Orthorhombic Ca4Ni4Ge3 from first principles

The starting structure is Materials Project mp-1192309.

VASP relaxed the atoms and the lattice in PBE, with PBE PAW potentials (Ca_pv, Ni_pv, Ge_d), a 520 eV cutoff, Gaussian smearing of 0.1 eV and 7×7×2 k-points along the computed cell's own vectors. The spins are collinear and spin–orbit coupling is left out, so no moment has an orbital part. An atom's moment is the part within a sphere round it, so the atoms' moments needn't add up to the cell's.

Computing times, on virtual CPUs of a shared Intel Xeon server
Method | k-points | Work | Runs | Total CPU time
PBE (VASP) | 7×7×2 | 1 cell of 22 atoms, relaxed | 4 | 17 h
A total includes any relaxation, mostly from another method's geometry, and further runs for band edges, spin states, other properties or references, whose cells and meshes can differ.

The PBE formation energy is against the pure elements, each relaxed by the same method, and has no fitted corrections. In a test on known compounds, such values lay typically 0.05 eV per atom from measured enthalpies, and over 0.18 in one case of ten. It doesn't show whether the crystal is stable against other compounds.

The crystal is orthorhombic (Cmcm). Its 22-atom cell in extended XYZ format, in Å:
22
Lattice="2.0875 -5.2049 0 2.0875 5.2049 0 0 0 19.8155" pbc="T T T"
Ca 2.087 2.351 14.862
Ca 2.087 -2.351 4.954
Ca 2.087 -0.644 16.838
Ca 2.087 0.644 2.978
Ca 2.087 -0.644 12.886
Ca 2.087 0.644 6.93
Ca 0 0 0
Ca 0 0 9.908
Ni 2.087 -2.391 19.139
Ni 2.087 2.391 0.676
Ni 2.087 -2.391 10.584
Ni 2.087 2.391 9.231
Ni 2.087 -3.639 16.975
Ni 2.087 3.639 2.84
Ni 2.087 -3.639 12.748
Ni 2.087 3.639 7.068
Ge 2.087 -4.92 14.862
Ge 2.087 4.92 4.954
Ge 2.087 2.208 18.095
Ge 2.087 -2.208 1.721
Ge 2.087 2.208 11.629
Ge 2.087 -2.208 8.187

Spin moments in μB, in the same order of atoms:
PBE: 0.00 0.00 0.00 0.00 0.00 0.00 0.00 0.00 0.00 0.00 0.00 0.00 0.00 0.00 0.00 0.00 0.00 0.00 0.00 0.00 0.00 0.00

Property | Method and value
Net spin moment of the 22-atom cell | PBE gives 0.00 μB
Formation energy | PBE gives −0.521 eV/atom
Volume | PBE gives 19.57 Å³ per atom

In PBE the state given has no atom with a moment of 0.1 μB or more, and no gap or one of under 0.1 eV. Its spins started with sizes of 1.5 μB on Ni. The crystal was first relaxed from a start with parallel spins, and two other patterns of signs were then tried at that geometry. Both ended with much the same moments as the first. An order that wasn't tried may lie lower. The relaxation kept the symmetry of the atoms and their starting spins. Any distortions of under 0.02 Å were then averaged out.